Relaxed structures: Co2AlGe2

The outermost plane of Ge on both faces of a (0001) film of Co2AlGe2 was replaced by Si, Ga or Sn. The film has 10 atoms in its cell. They relaxed, at the in-plane lattice that an earlier step gave it.

A (0001) film of Co2AlGe2, about 9 Å thick (on the ordered crystal's own axes), relaxed in PBEsol (GPAW):
10
Lattice="4.0294 0 0 -2.0147 3.4896 0 0 0 20.9605" pbc="T T F"
Ge 2.015 1.163 6.531
Co 0 2.326 7.349
Al 0 0 8.022
Co 2.015 1.163 8.903
Ge 0 2.326 9.703
Ge 2.015 1.163 11.258
Co 0 2.326 12.057
Al 0 0 12.939
Co 2.015 1.163 13.611
Ge 0 2.326 14.429

A (0001) film of Co2AlGe2, about 9 Å thick (on the ordered crystal's own axes), relaxed in r2SCAN (GPAW):
10
Lattice="4.0294 0 0 -2.0147 3.4896 0 0 0 20.9605" pbc="T T F"
Ge 2.015 1.163 6.533
Co 0 2.326 7.349
Al 0 0 8.008
Co 2.015 1.163 8.903
Ge 0 2.326 9.7
Ge 2.015 1.163 11.26
Co 0 2.326 12.058
Al 0 0 12.953
Co 2.015 1.163 13.611
Ge 0 2.326 14.427

A (0001) film of Co2AlGe2, about 9 Å thick (on the ordered crystal's own axes), with Si for the outermost Ge, relaxed in PBEsol (GPAW):
10
Lattice="4.0294 0 0 -2.0147 3.4896 0 0 0 20.8975" pbc="T T F"
Si 2.015 1.163 6.605
Co 0 2.326 7.317
Al 0 0 7.914
Co 2.015 1.163 8.865
Ge 0 2.326 9.669
Ge 2.015 1.163 11.229
Co 0 2.326 12.032
Al 0 0 12.983
Co 2.015 1.163 13.58
Si 0 2.326 14.293

A (0001) film of Co2AlGe2, about 9 Å thick (on the ordered crystal's own axes), with Si for the outermost Ge, relaxed in r2SCAN (GPAW):
10
Lattice="4.0294 0 0 -2.0147 3.4896 0 0 0 20.8975" pbc="T T F"
Si 2.015 1.163 6.606
Co 0 2.326 7.318
Al 0 0 7.89
Co 2.015 1.163 8.864
Ge 0 2.326 9.666
Ge 2.015 1.163 11.231
Co 0 2.326 12.033
Al 0 0 13.007
Co 2.015 1.163 13.579
Si 0 2.326 14.292

A (0001) film of Co2AlGe2, about 9 Å thick (on the ordered crystal's own axes), with Ga for the outermost Ge, relaxed in PBEsol (GPAW):
10
Lattice="4.0294 0 0 -2.0147 3.4896 0 0 0 20.8975" pbc="T T F"
Ga 2.015 1.163 6.418
Co 0 2.326 7.366
Al 0 0 7.908
Co 2.015 1.163 8.889
Ge 0 2.326 9.664
Ge 2.015 1.163 11.234
Co 0 2.326 12.008
Al 0 0 12.99
Co 2.015 1.163 13.532
Ga 0 2.326 14.479

A (0001) film of Co2AlGe2, about 9 Å thick (on the ordered crystal's own axes), with Sn for the outermost Ge, relaxed in PBEsol (GPAW):
10
Lattice="4.0294 0 0 -2.0147 3.4896 0 0 0 20.8975" pbc="T T F"
Sn 2.015 1.163 6.233
Co 0 2.326 7.341
Al 0 0 8.061
Co 2.015 1.163 8.864
Ge 0 2.326 9.685
Ge 2.015 1.163 11.213
Co 0 2.326 12.033
Al 0 0 12.837
Co 2.015 1.163 13.556
Sn 0 2.326 14.664

A (0001) film of Co2AlGe2, about 9 Å thick (on the ordered crystal's own axes), with Sn for the outermost Ge, relaxed in r2SCAN (GPAW):
10
Lattice="4.0294 0 0 -2.0147 3.4896 0 0 0 20.8975" pbc="T T F"
Sn 2.015 1.163 6.228
Co 0 2.326 7.336
Al 0 0 8.059
Co 2.015 1.163 8.864
Ge 0 2.326 9.682
Ge 2.015 1.163 11.215
Co 0 2.326 12.034
Al 0 0 12.839
Co 2.015 1.163 13.561
Sn 0 2.326 14.669
